Relaxed structures: Gd2O3

Biaxial strain was applied to Gd2O3 in the (11-20) plane. Positive strain is tensile. The atoms and the rest of the lattice relaxed, so that the only stress is the imposed one.

Gd2O3 (P-3m1), spin-polarized, relaxed in PBEsol (VASP):
{"group": "P-3m1", "cell": {"a": 3.706, "c": 5.834}, "sites": [["Gd", "2d", "1/3", "2/3", 0.7473], ["O", "1b", 0, 0, 0.5], ["O", "2d", "1/3", "2/3", 0.1456]]}

Gd2O3 (P-3m1), -1.6% biaxial strain in the (11-20) plane, spin-polarized, relaxed in PBEsol (VASP):
{"group": "P-1", "cell": {"a": 3.677, "b": 3.678, "c": 5.741, "alpha": 89.99, "beta": 89.98, "gamma": 61.61}, "sites": [["Gd", "2i", 0.17, 0.6703, 0.2539], ["O", "1f", 0.5, 0, 0.5], ["O", "2i", 0.1686, 0.6686, 0.8529]]}

Gd2O3 (P-3m1), -0.8% biaxial strain in the (11-20) plane, spin-polarized, relaxed in PBEsol (VASP):
{"group": "C2/m", "cell": {"a": 6.368, "b": 3.735, "c": 5.787, "beta": 90.02}, "sites": [["Gd", "4i", 0.1684, 0, 0.7467], ["O", "2d", 0, 0.5, 0.5], ["O", "4i", 0.1676, 0, 0.1463]]}

Gd2O3 (P-3m1), +0.8% biaxial strain in the (11-20) plane, spin-polarized, relaxed in PBEsol (VASP):
{"group": "C2/m", "cell": {"a": 6.471, "b": 3.676, "c": 5.881, "beta": 90.02}, "sites": [["Gd", "4i", 0.1647, 0, 0.748], ["O", "2d", 0, 0.5, 0.5], ["O", "4i", 0.1659, 0, 0.145]]}

Gd2O3 (P-3m1), +1.6% biaxial strain in the (11-20) plane, spin-polarized, relaxed in PBEsol (VASP):
{"group": "C2/m", "cell": {"a": 6.522, "b": 3.648, "c": 5.927, "beta": 90.02}, "sites": [["Gd", "4i", 0.1629, 0, 0.7486], ["O", "2d", 0, 0.5, 0.5], ["O", "4i", 0.1652, 0, 0.1445]]}

Gd2O3 (P-3m1), +1.6% biaxial strain in the (11-20) plane, other dimensions held, spin-polarized, relaxed in PBEsol (VASP):
{"group": "P-1", "cell": {"a": 3.705, "b": 3.749, "c": 5.927, "alpha": 89.97, "beta": 89.97, "gamma": 60.44}, "sites": [["Gd", "2i", 0.1648, 0.1709, 0.7494], ["O", "1h", 0.5, 0.5, 0.5], ["O", "2i", 0.166, 0.168, 0.145]]}
